Relaxed structures: BaTiO3

One point defect at a time was put into BaTiO3: O vacancy; Ti vacancy; Ba vacancy. The perfect cell has 35 atoms. Its lattice was held, and the atoms relaxed.

A neutral O vacancy in BaTiO3 (R3m), 35-atom cell, relaxed in PBEsol (Quantum ESPRESSO):
34
Lattice="0 0 6.9439 -8.4732 -1.6307 -2.3146 -2.8244 -8.1533 2.3146" pbc="T T T"
O -9.859 -7.35 -0.009
Ba -8.509 -4.909 -0.046
O -7.032 -2.494 -0.044
O -4.22 -2.453 -0.046
Ti -8.306 -1.741 0.983
Ti -2.863 -1.633 1.12
Ti -5.817 -6.412 1.254
O -5.611 -8.122 2.199
O -4.227 -5.766 2.199
Ba -8.474 -8.153 2.276
O -7.091 -5.659 2.281
O -2.825 -3.261 2.276
O -8.547 -3.157 2.303
Ba -5.614 -3.244 2.284
O -1.422 -0.756 2.353
Ti -2.787 -4.889 3.432
Ti -8.54 -4.852 3.515
O -9.964 -8.96 4.605
O -7.088 -8.956 4.561
O -8.485 -6.5 4.593
Ba -5.677 -6.519 4.565
O -7.061 -4.076 4.591
O -4.236 -4.096 4.557
O -1.43 -4.069 4.598
O -5.638 -1.653 4.589
Ba -2.854 -1.669 4.581
Ba -8.447 -1.634 4.617
O -2.863 -6.553 4.668
Ti -8.474 -8.153 5.748
Ti -5.582 -3.301 5.667
O -6.983 -7.346 6.891
O -5.576 -4.996 6.879
Ba -2.796 -4.853 6.915
O -1.413 -2.426 6.939
